Relaxed structures: GeO2

Films of GeO2 with (100) faces were cut to different thicknesses. Each has the bulk's composition, and bare surfaces. The in-plane lattice was held at the bulk's, and all atoms relaxed.

The (100) surface of GeO2 (Pbcn), 4.3 Å film, relaxed in r2SCAN (VASP):
12
Lattice="5.3302 0 0 0 4.7776 0 0 0 17.1704" pbc="T T F"
O 0.345 0.291 6.521
O 4.985 2.68 6.521
Ge 4.734 1.293 7.589
Ge 0.596 3.682 7.589
O 3.27 1.999 8.376
O 2.06 4.388 8.376
O 0.605 1.999 8.794
O 4.725 4.388 8.794
Ge 2.069 1.293 9.582
Ge 3.261 3.682 9.582
O 3.01 0.291 10.649
O 2.32 2.68 10.649

The (100) surface of GeO2 (Pbcn), 6.5 Å film, relaxed in r2SCAN (VASP):
18
Lattice="5.3302 0 0 0 4.7776 0 0 0 19.3309" pbc="T T F"
O 0.507 0.313 6.516
O 4.823 2.702 6.516
Ge 4.722 1.281 7.558
Ge 0.608 3.67 7.558
O 3.28 2.012 8.598
O 0.711 2.066 8.583
O 2.05 4.401 8.598
O 4.62 4.455 8.583
Ge 1.934 1.194 9.665
Ge 3.396 3.583 9.665
O 0.711 0.322 10.748
O 3.28 0.376 10.733
O 4.62 2.711 10.748
O 2.05 2.765 10.733
Ge 4.722 1.107 11.773
Ge 0.608 3.496 11.773
O 0.507 2.076 12.815
O 4.823 4.465 12.815

The (100) surface of GeO2 (Pbcn), 8.6 Å film, relaxed in r2SCAN (VASP):
24
Lattice="5.3302 0 0 0 4.7776 0 0 0 21.4915" pbc="T T F"
O 0.506 0.306 6.503
O 4.824 2.695 6.503
Ge 4.717 1.275 7.546
Ge 0.614 3.663 7.546
O 3.299 1.999 8.621
O 0.71 2.051 8.563
O 2.031 4.388 8.621
O 4.62 4.44 8.563
Ge 1.886 1.173 9.671
Ge 3.444 3.562 9.671
O 3.264 0.363 10.689
O 2.067 2.752 10.689
O 0.599 0.363 10.803
O 4.732 2.752 10.803
Ge 4.551 1.173 11.821
Ge 0.779 3.562 11.821
O 0.634 1.999 12.871
O 3.375 2.051 12.929
O 1.955 4.44 12.929
O 4.696 4.388 12.871
Ge 2.052 1.275 13.946
Ge 3.279 3.663 13.946
O 3.172 0.306 14.989
O 2.159 2.695 14.989

The (100) surface of GeO2 (Pbcn), 8.6 Å film, relaxed in PBEsol (GPAW):
24
Lattice="5.3521 0 0 0 4.805 0 0 0 21.4915" pbc="T T F"
O 0.511 0.309 6.472
O 4.841 2.711 6.472
Ge 4.737 1.28 7.535
Ge 0.615 3.683 7.535
O 3.301 2.014 8.605
O 0.707 2.07 8.562
O 2.051 4.417 8.605
O 4.645 4.472 8.562
Ge 1.898 1.177 9.668
Ge 3.454 3.58 9.668
O 3.271 0.357 10.697
O 2.081 2.76 10.697
O 0.595 0.357 10.794
O 4.758 2.76 10.794
Ge 4.574 1.177 11.823
Ge 0.778 3.58 11.823
O 0.625 2.014 12.886
O 3.383 2.07 12.93
O 4.727 4.417 12.886
O 1.969 4.472 12.93
Ge 2.061 1.28 13.956
Ge 3.291 3.683 13.956
O 3.187 0.309 15.019
O 2.165 2.711 15.019
